Relaxed structures: Ba3Sr3S2Se4

In Ba3Sr3S2Se4, every S atom was replaced by O or Te. Each began in the structure of Ba3Sr3S2Se4, and the atoms and the lattice relaxed within its symmetry.

Ba3Sr3S2Se4 (C2), relaxed in optB88-vdW (SIESTA):
{"group": "C2", "cell": {"a": 7.8, "b": 13.521, "c": 7.798, "beta": 109.47}, "sites": [["Ba", "2a", 0, 0.0013, 0], ["Ba", "2b", 0, 0.1603, 0.5], ["Ba", "2b", 0, 0.4996, 0.5], ["S", "4c", 0.244, 0.4959, 0.2448], ["Se", "4c", 0.2432, 0.6759, 0.7548], ["Se", "4c", 0.2447, 0.8284, 0.2462], ["Sr", "2a", 0, 0.3386, 0], ["Sr", "2a", 0, 0.6613, 0], ["Sr", "2b", 0, 0.8383, 0.5]]}

Ba3Sr3O2Se4 (C2), unstable to distortion according to a learned potential, relaxed in PBEsol (our DFT code):
{"group": "C2", "cell": {"a": 7.398, "b": 12.927, "c": 7.39, "beta": 110.91}, "sites": [["Ba", "2a", 0, 0.0008, 0], ["Ba", "2b", 0, 0.1359, 0.5], ["Ba", "2b", 0, 0.5001, 0.5], ["O", "4c", 0.2329, 0.5002, 0.234], ["Se", "4c", 0.2462, 0.6821, 0.7563], ["Se", "4c", 0.247, 0.8232, 0.2504], ["Sr", "2a", 0, 0.3632, 0], ["Sr", "2a", 0, 0.6391, 0], ["Sr", "2b", 0, 0.85, 0.5]]}

Ba3Sr3Te2Se4 (C2), relaxed in PBEsol (our DFT code):
{"group": "C2", "cell": {"a": 8.019, "b": 13.828, "c": 8.017, "beta": 110.38}, "sites": [["Ba", "2a", 0, 0.0011, 0], ["Ba", "2b", 0, 0.1752, 0.5], ["Ba", "2b", 0, 0.5002, 0.5], ["Se", "4c", 0.244, 0.8314, 0.2455], ["Se", "4c", 0.244, 0.6723, 0.7537], ["Sr", "2a", 0, 0.3226, 0], ["Sr", "2a", 0, 0.6768, 0], ["Sr", "2b", 0, 0.8248, 0.5], ["Te", "4c", 0.2441, 0.4959, 0.2447]]}

Ba3Sr3Te2Se4 (C2), relaxed in optB88-vdW (SIESTA):
{"group": "C2", "cell": {"a": 8.096, "b": 13.972, "c": 8.092, "beta": 110.37}, "sites": [["Ba", "2a", 0, 0.0013, 0], ["Ba", "2b", 0, 0.1747, 0.5], ["Ba", "2b", 0, 0.5002, 0.5], ["Se", "4c", 0.2438, 0.6727, 0.7538], ["Se", "4c", 0.2438, 0.8312, 0.2455], ["Sr", "2a", 0, 0.3227, 0], ["Sr", "2a", 0, 0.6767, 0], ["Sr", "2b", 0, 0.8253, 0.5], ["Te", "4c", 0.2435, 0.4957, 0.2441]]}
